Au2HgSiSTe3 (Cm)

This crystal was modelled from Cu2HgSiSTe3 (Cm) by replacing Cu by Au.

How was it computed?
PBEsol: plane-wave DFT (VASP), gave the structure
HSE06: hybrid DFT (VASP), relaxed for itself
SevenNet-0: machine-learned potential, relaxed for itself

Computing times, on virtual CPUs of a shared Intel Xeon server
Method | k-points | One run
PBEsol (VASP) | 5×5×4 | not given
TASK (GPAW) | 5×5×4 | 4.9 min on 2 CPUs
HSE06 (VASP) | 3×3×3 | not given
PBE0-1/3 (VASP) | 3×3×3 | not given
SevenNet-0 | n/a | under 1 s on 1 CPU
One run is the wall time to compute the 8-atom cell from scratch, at fixed geometry with those k-points, plus any analysis of its bands, orbitals and charges, which differs between methods. Semilocal runs correct the energies, forces and stresses of HSE06 (VASP) and PBE0-1/3 (VASP) for a coarse k-mesh, and a single run's time leaves them out.

Spin-orbit coupling is left out of the properties listed below, though the crystal holds Hg and Te. The formation energy's elemental references include the S8 molecule. The HSE06 k-mesh is coarse, which can put its gap about 0.1 eV off.

Where are the atoms?
The crystal is monoclinic (Cm). Its primitive cell in extended XYZ format, in Å:
8
Lattice="4.451 -4.3209 -0.0026 4.451 4.3209 -0.0026 -4.3273 0 5.7255" pbc="T T T"
Si -1.824 0 2.529
S 0.025 0 1.469
Au 4.089 -2.419 0.019
Au 4.089 2.419 0.019
Te 4.986 0 1.02
Te 2.162 -2.376 4.142
Te 2.162 2.376 4.142
Hg 2.947 0 2.917

Si has 1 S at 2.13 and 3 Te at 2.57 to 2.58 Å; Hg has 3 Te at 2.79 Å.

What does the calculation predict?
Property | Method and value
Band gap (eV) | PBEsol gives 0.09, HSE06 gives 0.84
Formation energy (eV/atom) | PBEsol gives −0.064, HSE06 gives −0.155, SevenNet-0 gives −0.170
Volume per atom (Å³) | PBEsol gives 27.52, HSE06 gives 28.75, SevenNet-0 gives 29.19
Bulk modulus (GPa) | SevenNet-0 gives 21
Harmonic-mean electron mass (m_e) | HSE06 gives 0.153
Harmonic-mean hole mass (m_e) | HSE06 gives 0.21

PBE0-1/3 typically makes a semiconductor's gap 1.1 eV too wide. The hybrid PBE0-1/3 in the program VASP disagrees on the band gap, giving 1.92 eV. TASK in the program GPAW disagrees on the harmonic-mean electron mass, giving 0.258 m_e.

What is known of its stability?
At 0 K, PBEsol finds a vibration that is very soft or unstable.